Tetragonal VAuGa2 from first principles

VAuGa2 was modelled from VNiGa2 (P4/mmm) by replacing Ni by Au.

Method
We optimised the atoms and lattice with plane-wave r2SCAN in our DFT code, keeping the symmetry. For comparison we relaxed it with the hybrid HSE06 (our DFT code).

Computing times, on virtual CPUs of a shared Intel Xeon server
Method | k-points | One run
r2SCAN (our DFT code) | 13×13×5 | 54 s on 1 CPU
r2SCAN (VASP) | 13×13×5 | not given
r2SCAN (our DFT code, second run) | 13×13×5 | 23 s on 1 CPU
r2SCAN-L (VASP) | 13×13×5 | not given
HSE06 (our DFT code) | 11×11×4 | 72 s on 2 CPUs
One run is the wall time to compute the 4-atom cell from scratch, at fixed geometry with those k-points, plus any analysis of its bands, orbitals and charges, which differs between methods.

A machine-learned potential finds that this structure, once disturbed, distorts and gains at least 26 meV per atom. The plasma energy is the unscreened one, from the bands' slopes on the Fermi surface, which was sampled on a fine grid of its own, and not on the k-mesh. It is not the plasmon's energy, which is shifted by transitions between bands. Among metals that have been measured, Drude fits to optical data mostly come within 10% of such values for simple and noble metals. They are up to about 40% lower for transition metals and their compounds, and lower still for strongly correlated ones. The mean over directions is a root mean square. Spin-orbit coupling can matter with Au: in tests on metals with 5d elements, it lowered the plasma energy by 5% typically and 17% at most. The product ρλ of resistivity and mean free path follows from the Fermi surface alone, which was sampled on a fine grid of its own, and not on the k-mesh. It assumes one mean free path λ for all electrons, and gives neither ρ nor λ by itself. The smaller it is, the less resistivity a thin film's or wire's surfaces add. As a guide to real films it is rough: among metals that have been measured, fits to resistivity against thickness match it for some, and are larger for most, at times tenfold. The mean over directions is a harmonic one, and can be far from the value in any one direction: here the values in the basal plane and along c differ by a factor of up to 1.5. Spin-orbit coupling can matter with Au: in tests on W and Pt, it raised ρλ by 10 to 25%. HSE06 tends to make a metal's bands too wide and its moments too large, so a GGA is often nearer to measurement.

Structure
data_VAuGa2
_symmetry_space_group_name_H-M 'P4/mmm'
_symmetry_Int_Tables_number 123
_cell_length_a 2.738
_cell_length_b 2.738
_cell_length_c 8.11
_cell_angle_alpha 90
_cell_angle_beta 90
_cell_angle_gamma 90
loop_
_atom_site_label
_atom_site_fract_x
_atom_site_fract_y
_atom_site_fract_z
V1 0 0 0
Au1 0 0 0.5
Ga1 0.5 0.5 0.2281

Properties
Formation energy (eV/atom): r2SCAN gives −0.117, HSE06 gives −0.179
Volume per atom (Å³): r2SCAN gives 15.19, HSE06 gives 15.19
Drude plasma energy (mean over directions), in eV: r2SCAN gives 3.96
Resistivity times mean free path, ρλ (mean over directions), in 10⁻¹⁶ Ω m²: r2SCAN gives 17.3

It has no band gap in r2SCAN, and the states at the Fermi level are mainly V d. It has none in HSE06 either.

Stability
At 0 K, PBEsol in our DFT code finds almost no stiffness against one strain.